Relaxed structures: In3GaO6

The Ga and In atoms of In3GaO6 were arranged in different patterns on the sites that they share. All patterns used one cell of 20 atoms with 8 of these sites, and the atoms and the lattice relaxed.

In3GaO6 (R32), R32 order with 50% unlike pairs, relaxed in PBE (Quantum ESPRESSO):
{"group": "R32", "cell": {"a": 5.447, "c": 28.89}, "sites": [["Ga", "6c", 0, 0, 0.3042], ["In", "6c", 0, 0, 0.052], ["In", "6c", 0, 0, 0.1977], ["In", "6c", 0, 0, 0.4442], ["O", "9d", 0, 0.6764, 0], ["O", "9e", 0, 0.7049, 0.5], ["O", "18f", 0.0014, 0.2883, 0.2533]]}

In3GaO6 (R-3), relaxed in PBE (Quantum ESPRESSO):
{"group": "R-3", "cell": {"a": 5.438, "c": 28.921}, "sites": [["Ga", "6c", 0, 0, 0.4275], ["In", "6c", 0, 0, 0.0727], ["In", "6c", 0, 0, 0.1808], ["In", "6c", 0, 0, 0.321], ["O", "18f", 0.0034, 0.29, 0.377], ["O", "18f", 0.013, 0.6423, 0.7911]]}

In3GaO6 (R32), R32 order with 38% unlike pairs, relaxed in PBE (Quantum ESPRESSO):
{"group": "R32", "cell": {"a": 5.44, "c": 28.879}, "sites": [["Ga", "6c", 0, 0, 0.0508], ["In", "6c", 0, 0, 0.1968], ["In", "6c", 0, 0, 0.3044], ["In", "6c", 0, 0, 0.4442], ["O", "9d", 0, 0.2811, 0], ["O", "9e", 0, 0.2937, 0.5], ["O", "18f", 0.0119, 0.6421, 0.4146]]}
